LaBiO2I2 (P4mm)

The starting structure is that of BiOCl (P4/nmm), with Cl replaced by I and half of the Bi replaced by La in one ordered arrangement.

Our DFT code relaxed the cell in PBE+D3(BJ), with our DFT code's soft PAW datasets, plane waves to 420 eV, Gaussian smearing of 0.02 eV. That geometry also served for the hybrid HSE06@PBE (GPAW). A copy was also relaxed with the machine-learned potential SevenNet-0+D3(BJ).

Computing times, on virtual CPUs of a shared Intel Xeon (Granite Rapids) server
Method | k-points | One run
PBE+D3(BJ) (our DFT code) | 6×6×3 | 59 s on 1 CPU
r2SCAN+rVV10 (our DFT code) | 6×6×3 | 33 s on 1 CPU
HSE06@PBE (GPAW) | 3×3×2 | not given
SevenNet-0+D3(BJ) | n/a | under 1 s on 1 CPU
One run is the wall time to compute the 6-atom cell from scratch, at fixed geometry with those k-points, plus any analysis of its bands, orbitals and charges, which differs between methods.

The HSE06@PBE k-mesh misses a band edge, which was reached by a step of 0.09 eV along the PBE+D3(BJ) bands. Spin-orbit coupling is left out of the properties listed below, though the crystal holds Bi and I. The formation energy's elemental references include the I2 molecule.

The crystal is tetragonal (P4mm). Its primitive cell in extended XYZ format, in Å:
6
Lattice="4.0779 0 0 0 4.0779 0 0 0 9.0485" pbc="T T T"
O 0 2.039 9.034
O 2.039 0 9.034
I 2.039 2.039 6.006
I 0 0 3.072
La 2.039 2.039 1.211
Bi 0 0 7.837

Band gap (eV): PBE+D3(BJ) gives 1.65, HSE06@PBE gives 2.41
Formation energy (eV/atom): PBE+D3(BJ) gives −2.063, SevenNet-0+D3(BJ) gives −2.118
Volume per atom (Å³): PBE+D3(BJ) gives 25.08, SevenNet-0+D3(BJ) gives 25.18
Bulk modulus (GPa): PBE+D3(BJ) gives 33, SevenNet-0+D3(BJ) gives 32
Harmonic-mean electron mass (m_e): PBE+D3(BJ) gives 0.232

In PBE+D3(BJ) the gap is indirect; the valence edge is mainly I p; the conduction edge is mainly Bi p.

At 0 K, PBE+D3(BJ) finds no imaginary vibration at the zone centre.